Relaxed structures: MgZn5O6

Biaxial strain was applied to MgZn5O6 in the (0001) plane. Positive strain is tensile. The atoms and the rest of the lattice relaxed, so that the only stress is the imposed one.

MgZn5O6 (P3m1), -1% biaxial strain in the (0001) plane, relaxed in PBE (VASP):
{"group": "P3m1", "cell": {"a": 3.258, "c": 15.975}, "sites": [["Mg", "1a", 0, 0, 0.1678], ["O", "1a", 0, 0, 0.0431], ["O", "1a", 0, 0, 0.3727], ["O", "1a", 0, 0, 0.7073], ["O", "1b", "1/3", "2/3", 0.2055], ["O", "1b", "1/3", "2/3", 0.54], ["O", "1b", "1/3", "2/3", 0.8747], ["Zn", "1a", 0, 0, 0.4984], ["Zn", "1a", 0, 0, 0.833], ["Zn", "1b", "1/3", "2/3", 0.0003], ["Zn", "1b", "1/3", "2/3", 0.3308], ["Zn", "1b", "1/3", "2/3", 0.6657]]}

MgZn5O6 (P3m1), +1% biaxial strain in the (0001) plane, relaxed in PBE (VASP):
{"group": "P3m1", "cell": {"a": 3.324, "c": 15.674}, "sites": [["Mg", "1a", 0, 0, 0.1692], ["O", "1a", 0, 0, 0.0414], ["O", "1a", 0, 0, 0.371], ["O", "1a", 0, 0, 0.7057], ["O", "1b", "1/3", "2/3", 0.2042], ["O", "1b", "1/3", "2/3", 0.5384], ["O", "1b", "1/3", "2/3", 0.8731], ["Zn", "1a", 0, 0, 0.5], ["Zn", "1a", 0, 0, 0.8347], ["Zn", "1b", "1/3", "2/3", 0.0018], ["Zn", "1b", "1/3", "2/3", 0.3325], ["Zn", "1b", "1/3", "2/3", 0.6673]]}

MgZn5O6 (P3m1), +2% biaxial strain in the (0001) plane, relaxed in PBE (VASP):
{"group": "P3m1", "cell": {"a": 3.357, "c": 15.514}, "sites": [["Mg", "1a", 0, 0, 0.17], ["O", "1a", 0, 0, 0.0406], ["O", "1a", 0, 0, 0.3701], ["O", "1a", 0, 0, 0.7049], ["O", "1b", "1/3", "2/3", 0.2035], ["O", "1b", "1/3", "2/3", 0.5375], ["O", "1b", "1/3", "2/3", 0.8722], ["Zn", "1a", 0, 0, 0.5008], ["Zn", "1a", 0, 0, 0.8355], ["Zn", "1b", "1/3", "2/3", 0.0026], ["Zn", "1b", "1/3", "2/3", 0.3334], ["Zn", "1b", "1/3", "2/3", 0.6681]]}

MgZn5O6 (P3m1), +2% biaxial strain in the (0001) plane, other dimensions held, relaxed in PBE (VASP):
{"group": "P3m1", "cell": {"a": 3.357, "c": 15.826}, "sites": [["Mg", "1a", 0, 0, 0.1692], ["O", "1a", 0, 0, 0.0414], ["O", "1a", 0, 0, 0.3712], ["O", "1a", 0, 0, 0.7058], ["O", "1b", "1/3", "2/3", 0.2044], ["O", "1b", "1/3", "2/3", 0.5385], ["O", "1b", "1/3", "2/3", 0.873], ["Zn", "1a", 0, 0, 0.5], ["Zn", "1a", 0, 0, 0.8346], ["Zn", "1b", "1/3", "2/3", 0.0016], ["Zn", "1b", "1/3", "2/3", 0.3325], ["Zn", "1b", "1/3", "2/3", 0.6672]]}
